Crystal record: BiGa4AlN6 (P3m1)

This crystal was modelled from InGa4AlN6 (P3m1; itself made from GaN by substitution) by replacing In by Y, then replacing Y by Bi.

How was it computed?
We optimised the atoms and lattice with plane-wave PBE in VASP, keeping the symmetry. For comparison we relaxed it with the machine-learned potential PET-MAD-S 1.6.

Computing times, on virtual CPUs of a shared server
Method | k-points | One run
PBE (VASP) | 12×12×2 | 4.7 min on 1 CPU
r2SCAN (VASP) | 12×12×2 | 6.9 min on 2 CPUs
PET-MAD-S 1.6 | n/a | under 1 s on 1 CPU
One run is the wall time to compute the 12-atom cell from scratch, at fixed geometry with those k-points, plus any analysis of its bands, orbitals and charges, which differs between methods.

A machine-learned potential finds that this structure, once disturbed, distorts and gains at least 20 meV per atom. The density of states is a broadened average over interpolated bands, and can be 20% or more from the value at the Fermi level itself. The orbitals' densities at the program's own Fermi level add up to more than the PBE density of states. Two such values in three are over 10% too low, and some by half.

Where are the atoms?
The crystal is trigonal (P3m1). Its primitive cell in extended XYZ format, in Å:
12
Lattice="3.2634 0 0 -1.6317 2.8261 0 0 0 16.72" pbc="T T T"
N 0 0 4.529
N 1.632 0.942 1.922
N 0 0 11.031
N 1.632 0.942 7.099
N 0 0 16.204
N 1.632 0.942 13.614
Al 1.632 0.942 16.706
Ga 0 0 2.512
Ga 1.632 0.942 5.109
Ga 1.632 0.942 11.587
Ga 0 0 14.184
Bi 0 0 8.364

What does the calculation predict?
Method | Formation energy (eV/atom) | Volume per atom (Å³) | Density of states within 0.4 eV of E_F (states/eV per atom)
PBE | −0.307 | 12.85 | 0.21
PET-MAD-S 1.6 | −0.494 | 12.48 | n/a

It has no band gap in PBE, and the states at the Fermi level are mainly N p.

What is known of its stability?
At 0 K, PET-MAD-S 1.6 finds it unstable against strain.